Relaxed structures: LiGaS2

In LiGaS2, a fraction x of the S atoms was replaced by Se. Every composition used one cell of 8 atoms with 4 of these sites, and the atoms and the lattice relaxed.

Li2Ga2SeS3 (C2), relaxed in HSE06 (VASP):
{"group": "C2", "cell": {"a": 11.825, "b": 5.606, "c": 5.673, "beta": 117.94}, "sites": [["Ga", "4c", 0.1266, 0.6179, 0.882], ["Li", "4c", 0.1319, 0.1349, 0.3708], ["S", "2a", 0, 0.3922, 0], ["S", "4c", 0.2499, 0.3705, 0.7756], ["Se", "2b", 0, 0.8612, 0.5]]}

Li2Ga2SeS3 (C2), relaxed in PBEsol (GPAW):
{"group": "C2", "cell": {"a": 11.804, "b": 5.622, "c": 5.701, "beta": 118.19}, "sites": [["Ga", "4c", 0.1259, 0.6184, 0.8802], ["Li", "4c", 0.1331, 0.135, 0.3705], ["S", "2a", 0, 0.3889, 0], ["S", "4c", 0.2497, 0.3696, 0.7729], ["Se", "2b", 0, 0.8652, 0.5]]}

LiGaSeS (I212121), relaxed in HSE06 (VASP):
{"group": "I2_12_12_1", "cell": {"a": 5.649, "b": 5.781, "c": 10.587}, "sites": [["Ga", "4c", 0, 0.25, 0.1217], ["Li", "4c", 0, 0.25, 0.6111], ["S", "4b", 0.25, 0.4702, 0], ["Se", "4a", 0.2405, 0, 0.25]]}

Li2Ga2Se3S (C2), relaxed in HSE06 (VASP):
{"group": "C2", "cell": {"a": 12.12, "b": 5.824, "c": 5.76, "beta": 117.67}, "sites": [["Ga", "4c", 0.1233, 0.3821, 0.379], ["Li", "4c", 0.1184, 0.8652, 0.8569], ["S", "2b", 0, 0.5993, 0.5], ["Se", "2a", 0, 0.1479, 0], ["Se", "4c", 0.25, 0.6292, 0.2643]]}

Li2Ga2Se3S (C2), relaxed in PBEsol (GPAW):
{"group": "C2", "cell": {"a": 12.064, "b": 5.842, "c": 5.764, "beta": 117.85}, "sites": [["Ga", "4c", 0.124, 0.3817, 0.3786], ["Li", "4c", 0.1172, 0.8651, 0.8547], ["S", "2b", 0, 0.6012, 0.5], ["Se", "2a", 0, 0.1455, 0], ["Se", "4c", 0.2499, 0.6298, 0.2607]]}
